Relaxed structures: MgGa2SSe3

A uniaxial stress strained MgGa2SSe3 along [001]. Positive strain is tensile. Indices refer to the conventional cell of the ordered crystal (P1). On the tetragonal axes of the simpler crystal in which S and Se aren't told apart, [001] is of the type <111>. The atoms and the rest of the lattice relaxed, so that the only stress is the imposed one.

MgGa2SSe3 (P1), relaxed in PBEsol+D3 (SIESTA):
7
Lattice="-2.2945 5.0466 0.0061 -2.3946 -1.1398 4.9483 6.5556 0.0003 0.0198" pbc="T T T"
Se 4.121 0.606 0.595
Ga 0.966 3.498 1.336
Se -1.243 4.102 2.142
Ga -2.393 2.01 2.544
S 1.942 2.331 3.072
Se -1.103 0.98 4.31
Mg 1.858 3.895 4.961

MgGa2SSe3 (P1), -1% uniaxial strain along [001], relaxed in HSE06 (VASP) (doubtful: two programs disagree under PBEsol):
7
Lattice="-2.3269 5.2055 -0.0013 -2.4433 -1.19 5.067 6.5975 -0.0224 -0.0293" pbc="T T T"
Se 4.174 0.54 0.666
Ga 0.954 3.602 1.332
Se -1.275 4.116 2.078
Ga -2.427 2.053 2.596
S 1.981 2.51 3.067
Se -1.258 1.023 4.441
Mg 1.822 3.992 5.026

MgGa2SSe3 (P1), -1% uniaxial strain along [001], relaxed in PBEsol (GPAW) (doubtful: two programs disagree under PBEsol):
7
Lattice="-2.3108 5.1547 -0.0031 -2.4205 -1.1775 5.0286 6.5583 -0.0193 -0.0177" pbc="T T T"
Se 4.127 0.569 0.615
Ga 0.946 3.57 1.323
Se -1.27 4.131 2.117
Ga -2.401 2.033 2.578
S 1.941 2.427 3.073
Se -1.176 0.994 4.392
Mg 1.822 3.951 4.995

MgGa2SSe3 (P1), -1% uniaxial strain along [001], relaxed in r2SCAN (VASP) (doubtful: two programs disagree under PBEsol):
7
Lattice="-2.3252 5.1916 -0.001 -2.4364 -1.1841 5.059 6.5838 -0.0264 -0.0278" pbc="T T T"
Se 4.166 0.542 0.661
Ga 0.949 3.59 1.33
Se -1.275 4.115 2.082
Ga -2.423 2.05 2.594
S 1.969 2.489 3.067
Se -1.245 1.02 4.43
Mg 1.818 3.978 5.017

MgGa2SSe3 (P1), -1% uniaxial strain along [001], relaxed in PBEsol+D3 (SIESTA):
7
Lattice="-2.2894 5.0777 0.0017 -2.3837 -1.1488 4.9713 6.4894 -0.0228 -0.0035" pbc="T T T"
Se 4.072 0.588 0.584
Ga 0.94 3.508 1.328
Se -1.258 4.119 2.142
Ga -2.383 2.018 2.552
S 1.893 2.326 3.064
Se -1.105 0.986 4.325
Mg 1.818 3.894 4.951

MgGa2SSe3 (P1), +1% uniaxial strain along [001], relaxed in HSE06 (VASP) (doubtful: two programs disagree under PBEsol):
7
Lattice="-2.3468 5.1563 0.0043 -2.4757 -1.1784 5.0347 6.7307 0.0121 0.0004" pbc="T T T"
Mg 4.362 5.161 0.005
Se 4.272 0.562 0.678
Ga 0.993 3.586 1.345
Se -1.255 4.088 2.079
Ga -2.455 2.043 2.579
S 2.071 2.516 3.07
Se -1.28 1.012 4.422

MgGa2SSe3 (P1), +1% uniaxial strain along [001], relaxed in PBEsol (GPAW) (doubtful: two programs disagree under PBEsol):
7
Lattice="-2.3274 5.0995 0.0041 -2.4499 -1.1633 4.9908 6.6908 0.0191 0.0169" pbc="T T T"
Se 4.224 0.597 0.628
Ga 0.989 3.552 1.337
Se -1.247 4.1 2.118
Ga -2.425 2.02 2.559
S 2.034 2.434 3.08
Se -1.191 0.982 4.369
Mg 1.89 3.943 5.011

MgGa2SSe3 (P1), +1% uniaxial strain along [001], relaxed in r2SCAN (VASP) (doubtful: two programs disagree under PBEsol):
7
Lattice="-2.3438 5.1378 0.0047 -2.4658 -1.1707 5.0223 6.7167 0.0096 0.0062" pbc="T T T"
Se 4.264 0.567 0.675
Ga 0.99 3.57 1.344
Se -1.254 4.087 2.082
Ga -2.449 2.04 2.577
S 2.059 2.492 3.072
Se -1.26 1.008 4.408
Mg 1.885 3.967 5.03

MgGa2SSe3 (P1), +1% uniaxial strain along [001], relaxed in PBEsol+D3 (SIESTA):
7
Lattice="-2.3016 5.0172 0.0091 -2.4082 -1.1329 4.9292 6.6206 0.0206 0.0386" pbc="T T T"
Se 4.168 0.621 0.603
Ga 0.988 3.487 1.342
Se -1.231 4.085 2.141
Ga -2.405 2.002 2.536
S 1.988 2.333 3.077
Se -1.106 0.973 4.298
Mg 1.892 3.892 4.969

MgGa2SSe3 (P1), +2% uniaxial strain along [001], relaxed in HSE06 (VASP) (doubtful: two programs disagree under PBEsol):
7
Lattice="-2.3566 5.1265 0.0068 -2.4923 -1.1722 5.0148 6.7973 0.0301 0.0152" pbc="T T T"
Mg 4.41 5.146 0.028
Se 4.321 0.575 0.682
Ga 1.013 3.574 1.349
Se -1.246 4.072 2.078
Ga -2.469 2.036 2.569
S 2.115 2.515 3.07
Se -1.29 1.003 4.409

MgGa2SSe3 (P1), +2% uniaxial strain along [001], relaxed in PBEsol (GPAW) (doubtful: two programs disagree under PBEsol):
7
Lattice="-2.3365 5.0728 0.0065 -2.4668 -1.1583 4.9746 6.757 0.0379 0.0314" pbc="T T T"
Mg 4.388 5.096 0.043
Se 4.272 0.609 0.634
Ga 1.009 3.543 1.343
Se -1.237 4.084 2.117
Ga -2.439 2.013 2.551
S 2.08 2.436 3.081
Se -1.202 0.974 4.36

MgGa2SSe3 (P1), +2% uniaxial strain along [001], relaxed in r2SCAN (VASP) (doubtful: two programs disagree under PBEsol):
7
Lattice="-2.3537 5.1133 0.0068 -2.4819 -1.1658 5.0054 6.7832 0.0273 0.0215" pbc="T T T"
Mg 4.399 5.128 0.031
Se 4.312 0.579 0.68
Ga 1.01 3.563 1.35
Se -1.246 4.072 2.081
Ga -2.462 2.033 2.567
S 2.104 2.495 3.073
Se -1.271 1.001 4.398

MgGa2SSe3 (P1), +2% uniaxial strain along [001], relaxed in PBEsol+D3 (SIESTA):
7
Lattice="-2.3097 4.9886 0.0113 -2.4245 -1.1277 4.912 6.6862 0.0404 0.0542" pbc="T T T"
Mg 4.347 5.014 0.065
Se 4.215 0.637 0.609
Ga 1.009 3.478 1.345
Se -1.219 4.067 2.139
Ga -2.418 1.994 2.529
S 2.033 2.336 3.079
Se -1.112 0.962 4.286

MgGa2SSe3 (P1), +2% uniaxial strain along [001], other dimensions held, relaxed in HSE06 (VASP) (doubtful: two programs disagree under PBEsol):
7
Lattice="-2.3835 5.1837 0.0019 -2.5083 -1.1844 5.053 6.7974 -0.0054 -0.0146" pbc="T T T"
Mg 4.387 5.167 -0.005
Se 4.318 0.544 0.676
Ga 0.989 3.597 1.342
Se -1.271 4.094 2.072
Ga -2.493 2.058 2.585
S 2.094 2.532 3.06
Se -1.33 1.015 4.436

MgGa2SSe3 (P1), +2% uniaxial strain along [001], other dimensions held, relaxed in PBEsol (GPAW) (doubtful: two programs disagree under PBEsol):
7
Lattice="-2.3651 5.1266 0.0009 -2.4831 -1.1696 5.0088 6.757 0.0002 0.0006" pbc="T T T"
Mg 4.361 5.111 0.009
Se 4.269 0.577 0.624
Ga 0.984 3.562 1.333
Se -1.262 4.105 2.11
Ga -2.464 2.035 2.565
S 2.056 2.448 3.067
Se -1.242 0.984 4.382

MgGa2SSe3 (P1), +2% uniaxial strain along [001], other dimensions held, relaxed in r2SCAN (VASP) (doubtful: two programs disagree under PBEsol):
7
Lattice="-2.3809 5.164 0.002 -2.4991 -1.1768 5.0395 6.7833 -0.0085 -0.01" pbc="T T T"
Mg 4.374 5.143 -0.003
Se 4.308 0.548 0.67
Ga 0.986 3.58 1.34
Se -1.27 4.092 2.075
Ga -2.487 2.054 2.581
S 2.082 2.505 3.06
Se -1.311 1.01 4.42

MgGa2SSe3 (P1), +2% uniaxial strain along [001], other dimensions held, relaxed in PBEsol+D3 (SIESTA):
7
Lattice="-2.3408 5.0476 0.0057 -2.443 -1.1402 4.9485 6.686 -0.0005 0.0193" pbc="T T T"
Mg 4.316 5.033 0.028
Se 4.208 0.603 0.596
Ga 0.982 3.499 1.334
Se -1.247 4.09 2.133
Ga -2.445 2.017 2.545
S 2.006 2.348 3.063
Se -1.153 0.972 4.31
